Computed properties of Mn2CuCdSb2 (R3m)

This crystal was derived from Mn2NiCdSb2 (R3m; itself made from CuMnSb by substitution) by replacing Ni by Cu.

The geometry is from PBEsol (VASP, 500 eV cutoff) under symmetry constraints. Values from the machine-learned potential PET-OMat-S follow a separate relaxation.

Computing times, on virtual CPUs of a shared server
Method | k-points | One run
PBEsol (VASP) | 11×11×11 | 3 min on 8 CPUs
PET-OMat-S | n/a | under 1 s on 1 CPU
One run is the wall time to compute the 6-atom cell from scratch, at fixed geometry with those k-points, plus any analysis of its bands, orbitals and charges, which differs between methods.

A machine-learned potential finds that this structure, once disturbed, distorts and gains at least 94 meV per atom. The density of states is a broadened average over interpolated bands, and can be 20% or more from the value at the Fermi level itself. The formation energy's elemental references include antiferromagnetic fcc Mn. The spins were started parallel, and another order may lie lower. The k-mesh alone can make changes of about 3% in the density of states, so its trend here is hardly resolved.

Property | PBEsol | PET-OMat-S
Formation energy (eV/atom) | 0.323 | 0.246
Spin moment per atom (μB) | 1.29 | n/a
Volume per atom (Å³) | 20.62 | 22.07
Bulk modulus (GPa) | n/a | 48
Density of states at E_F (states/eV per atom) | 0.51 | n/a

It has no band gap in PBEsol.

At 0 K, PET-OMat-S finds it unstable, with imaginary vibration in a supercell of 24 atoms (down to 36i cm⁻¹). In PBEsol it is unstable against its elements.

The crystal is trigonal, R3m (No. 160, hexagonal axes), with a = 4.023 Å, c = 26.477 Å. Its sites are Mn 3a (0, 0, 0.7508), 3a (0, 0, 0.2746); Cu 3a (0, 0, 0.3742); Cd 3a (0, 0, 0.8765); Sb 3a (0, 0, 0.0022), 3a (0, 0, 0.4718).